Cubic LuYOsAu from first principles

LuYOsAu was built from LuYOsAg (F-43m; itself made from Lu2OsCd by substitution) by replacing Ag by Au.

Method
Structure relaxed by PBEsol in the program VASP. Also run on that structure: all-electron PBEsol+SOC (FLEUR). Relaxed separately: the machine-learned potential PET-MAD-S 1.6 and r2SCAN (GPAW).

Computing times, on virtual CPUs of a shared server
Method | k-points | One run
PBEsol (VASP) | 9×9×9 | not given
PBEsol+SOC (FLEUR) | 9×9×9 | 24 min on 4 CPUs
r2SCAN (GPAW) | 9×9×9 | not given
PET-MAD-S 1.6 | n/a | under 1 s on 1 CPU
One run is the wall time to compute the 4-atom cell from scratch, at fixed geometry with those k-points, plus any analysis of its bands, orbitals and charges, which differs between methods.

The density of states is a broadened average over interpolated bands, and can be 20% or more from the value at the Fermi level itself. The Fermi velocity is from interpolated bands, which at times puts it 10 to 20% too low.

Structure
The crystal is cubic (F-43m). Its primitive cell in POSCAR format:
LuYOsAu
1.0
0 3.4097 3.4097
3.4097 0 3.4097
3.4097 3.4097 0
Y Au Lu Os
1 1 1 1
Direct
0.75 0.75 0.75
0.5 0.5 0.5
0.25 0.25 0.25
0 0 0

Stability
At 0 K, PBEsol in the program GPAW finds no imaginary vibration at the zone centre.

Properties
Property | Method and value
Formation energy (eV/atom) | PBEsol gives −0.513, PET-MAD-S 1.6 gives −0.567, r2SCAN gives −0.548
Volume per atom (Å³) | PBEsol gives 19.82, PET-MAD-S 1.6 gives 20.57, r2SCAN gives 20.47
Bulk modulus (GPa) | PET-MAD-S 1.6 gives 108
Density of states at E_F (states/eV per atom) | PBEsol gives 0.48, PBEsol+SOC gives 0.51, r2SCAN gives 0.48
Highest phonon at Γ (cm⁻¹) | PET-MAD-S 1.6 gives 171
Mean Fermi velocity (10⁵ m/s) | PBEsol gives 6.8, PBEsol+SOC gives 6.0, r2SCAN gives 7.0

It has no band gap in PBEsol. In GPAW, PBEsol gives a formation energy of −0.468 eV/atom.